Relaxed structures: ZrMnZn3Hg

A uniaxial stress strained ZrMnZn3Hg along [0001]. Positive strain is tensile. Indices refer to the conventional cell of the ordered crystal (R3m). On the cubic axes of the simpler crystal in which Hg and Zn aren't told apart, [0001] is of the type <111>. The atoms and the rest of the lattice relaxed, so that the only stress is the imposed one.

ZrMnZn3Hg (R3m), +0.8% uniaxial strain along [0001], spin-polarized, relaxed in PBEsol:
{"group": "R3m", "cell": {"a": 5.008, "c": 13.124}, "sites": [["Hg", "3a", 0, 0, 0.3725], ["Mn", "3a", 0, 0, 0.7656], ["Zn", "9b", 0.0002, 0.5001, 0.8708], ["Zr", "3a", 0, 0, 0.9996]]}

ZrMnZn3Hg (R3m), +0.8% uniaxial strain along [0001], spin-polarized, relaxed in r2SCAN (doubtful):
{"group": "R3m", "cell": {"a": 5.081, "c": 13.559}, "sites": [["Hg", "3a", 0, 0, 0.6286], ["Mn", "3a", 0, 0, 0.2301], ["Zn", "9b", 0.1672, 0.3344, 0.4637], ["Zr", "3a", 0, 0, 0.0002]]}

ZrMnZn3Hg (R3m), +1.6% uniaxial strain along [0001], spin-polarized, relaxed in PBEsol:
{"group": "R3m", "cell": {"a": 4.999, "c": 13.228}, "sites": [["Hg", "3a", 0, 0, 0.6278], ["Mn", "3a", 0, 0, 0.2325], ["Zn", "9b", 0.1669, 0.3338, 0.4631], ["Zr", "3a", 0, 0, 0.0003]]}

ZrMnZn3Hg (R3m), +1.6% uniaxial strain along [0001], spin-polarized, relaxed in r2SCAN (doubtful):
{"group": "R3m", "cell": {"a": 5.071, "c": 13.667}, "sites": [["Hg", "3a", 0, 0, 0.6289], ["Mn", "3a", 0, 0, 0.2283], ["Zn", "9b", 0.1673, 0.3345, 0.4641], ["Zr", "3a", 0, 0, 0.0003]]}

ZrMnZn3Hg (R3m), +2.4% uniaxial strain along [0001], spin-polarized, relaxed in PBEsol:
{"group": "R3m", "cell": {"a": 4.99, "c": 13.332}, "sites": [["Hg", "3a", 0, 0, 0.3718], ["Mn", "3a", 0, 0, 0.7693], ["Zn", "9b", 0.0006, 0.5003, 0.8697], ["Zr", "3a", 0, 0, 0.9998]]}

ZrMnZn3Hg (R3m), +2.4% uniaxial strain along [0001], spin-polarized, relaxed in r2SCAN (doubtful):
{"group": "R3m", "cell": {"a": 5.061, "c": 13.775}, "sites": [["Hg", "3a", 0, 0, 0.6292], ["Mn", "3a", 0, 0, 0.2266], ["Zn", "9b", 0.1673, 0.3346, 0.4645], ["Zr", "3a", 0, 0, 0.0005]]}

ZrMnZn3Hg (R3m), +2.4% uniaxial strain along [0001], other dimensions held, spin-polarized, relaxed in PBEsol:
{"group": "R3m", "cell": {"a": 5.018, "c": 13.332}, "sites": [["Hg", "3a", 0, 0, 0.3717], ["Mn", "3a", 0, 0, 0.7698], ["Zn", "9b", 0.0007, 0.5003, 0.8697], ["Zr", "3a", 0, 0, 0.9995]]}

ZrMnZn3Hg (R3m), +2.4% uniaxial strain along [0001], other dimensions held, spin-polarized, relaxed in r2SCAN (doubtful):
{"group": "R3m", "cell": {"a": 5.091, "c": 13.775}, "sites": [["Hg", "3a", 0, 0, 0.6293], ["Mn", "3a", 0, 0, 0.2264], ["Zn", "9b", 0.1673, 0.3347, 0.4646], ["Zr", "3a", 0, 0, 0.0006]]}
